Relaxed structures: In2GaAlO6

Hydrostatic pressure was applied to In2GaAlO6. The atoms and the lattice relaxed at each pressure.

In2GaAlO6 (P-6m2), relaxed in r2SCAN (VASP):
{"group": "P-6m2", "cell": {"a": 3.293, "c": 11.974}, "sites": [["Al", "1a", 0, 0, 0], ["Ga", "1d", "1/3", "2/3", 0.5], ["In", "2i", "2/3", "1/3", 0.2456], ["O", "1e", "2/3", "1/3", 0], ["O", "1f", "2/3", "1/3", 0.5], ["O", "2g", 0, 0, 0.1559], ["O", "2h", "1/3", "2/3", 0.3353]]}

In2GaAlO6 (P-6m2), relaxed in PBEsol+D3(BJ) (SIESTA):
{"group": "P-6m2", "cell": {"a": 3.299, "c": 11.948}, "sites": [["Al", "1a", 0, 0, 0], ["Ga", "1d", "1/3", "2/3", 0.5], ["In", "2i", "2/3", "1/3", 0.2458], ["O", "1e", "2/3", "1/3", 0], ["O", "1f", "2/3", "1/3", 0.5], ["O", "2g", 0, 0, 0.1566], ["O", "2h", "1/3", "2/3", 0.3351]]}

In2GaAlO6 (P-6m2), at 5 GPa, relaxed in r2SCAN (VASP):
{"group": "P-6m2", "cell": {"a": 3.268, "c": 11.877}, "sites": [["Al", "1a", 0, 0, 0], ["Ga", "1d", "1/3", "2/3", 0.5], ["In", "2i", "2/3", "1/3", 0.2457], ["O", "1e", "2/3", "1/3", 0], ["O", "1f", "2/3", "1/3", 0.5], ["O", "2g", 0, 0, 0.1559], ["O", "2h", "1/3", "2/3", 0.3354]]}

In2GaAlO6 (P-6m2), at 5 GPa, relaxed in PBEsol (VASP):
{"group": "P-6m2", "cell": {"a": 3.267, "c": 11.885}, "sites": [["Al", "1a", 0, 0, 0], ["Ga", "1d", "1/3", "2/3", 0.5], ["In", "2i", "2/3", "1/3", 0.246], ["O", "1e", "2/3", "1/3", 0], ["O", "1f", "2/3", "1/3", 0.5], ["O", "2g", 0, 0, 0.1563], ["O", "2h", "1/3", "2/3", 0.3356]]}

In2GaAlO6 (P-6m2), at 5 GPa, relaxed in PBEsol+D3(BJ) (SIESTA):
{"group": "P-6m2", "cell": {"a": 3.271, "c": 11.851}, "sites": [["Al", "1a", 0, 0, 0], ["Ga", "1d", "1/3", "2/3", 0.5], ["In", "2i", "2/3", "1/3", 0.2459], ["O", "1e", "2/3", "1/3", 0], ["O", "1f", "2/3", "1/3", 0.5], ["O", "2g", 0, 0, 0.1565], ["O", "2h", "1/3", "2/3", 0.3353]]}

In2GaAlO6 (P-6m2), at 10 GPa, relaxed in r2SCAN (VASP):
{"group": "P-6m2", "cell": {"a": 3.245, "c": 11.79}, "sites": [["Al", "1a", 0, 0, 0], ["Ga", "1d", "1/3", "2/3", 0.5], ["In", "2i", "2/3", "1/3", 0.2457], ["O", "1e", "2/3", "1/3", 0], ["O", "1f", "2/3", "1/3", 0.5], ["O", "2g", 0, 0, 0.1558], ["O", "2h", "1/3", "2/3", 0.3356]]}

In2GaAlO6 (P-6m2), at 10 GPa, relaxed in PBEsol (VASP):
{"group": "P-6m2", "cell": {"a": 3.242, "c": 11.796}, "sites": [["Al", "1a", 0, 0, 0], ["Ga", "1d", "1/3", "2/3", 0.5], ["In", "2i", "2/3", "1/3", 0.2461], ["O", "1e", "2/3", "1/3", 0], ["O", "1f", "2/3", "1/3", 0.5], ["O", "2g", 0, 0, 0.1563], ["O", "2h", "1/3", "2/3", 0.3358]]}

In2GaAlO6 (P-6m2), at 10 GPa, relaxed in PBEsol+D3(BJ) (SIESTA):
{"group": "P-6m2", "cell": {"a": 3.247, "c": 11.769}, "sites": [["Al", "1a", 0, 0, 0], ["Ga", "1d", "1/3", "2/3", 0.5], ["In", "2i", "2/3", "1/3", 0.2459], ["O", "1e", "2/3", "1/3", 0], ["O", "1f", "2/3", "1/3", 0.5], ["O", "2g", 0, 0, 0.1564], ["O", "2h", "1/3", "2/3", 0.3355]]}

In2GaAlO6 (P-6m2), at 20 GPa, relaxed in r2SCAN (VASP):
{"group": "P-6m2", "cell": {"a": 3.205, "c": 11.642}, "sites": [["Al", "1a", 0, 0, 0], ["Ga", "1d", "1/3", "2/3", 0.5], ["In", "2i", "2/3", "1/3", 0.2458], ["O", "1e", "2/3", "1/3", 0], ["O", "1f", "2/3", "1/3", 0.5], ["O", "2g", 0, 0, 0.1557], ["O", "2h", "1/3", "2/3", 0.3358]]}

In2GaAlO6 (P-6m2), at 20 GPa, relaxed in PBEsol (VASP):
{"group": "P-6m2", "cell": {"a": 3.2, "c": 11.643}, "sites": [["Al", "1a", 0, 0, 0], ["Ga", "1d", "1/3", "2/3", 0.5], ["In", "2i", "2/3", "1/3", 0.2461], ["O", "1e", "2/3", "1/3", 0], ["O", "1f", "2/3", "1/3", 0.5], ["O", "2g", 0, 0, 0.1561], ["O", "2h", "1/3", "2/3", 0.3361]]}

In2GaAlO6 (P-6m2), at 20 GPa, relaxed in PBEsol+D3(BJ) (SIESTA):
{"group": "P-6m2", "cell": {"a": 3.204, "c": 11.621}, "sites": [["Al", "1a", 0, 0, 0], ["Ga", "1d", "1/3", "2/3", 0.5], ["In", "2i", "2/3", "1/3", 0.2459], ["O", "1e", "2/3", "1/3", 0], ["O", "1f", "2/3", "1/3", 0.5], ["O", "2g", 0, 0, 0.1561], ["O", "2h", "1/3", "2/3", 0.3358]]}
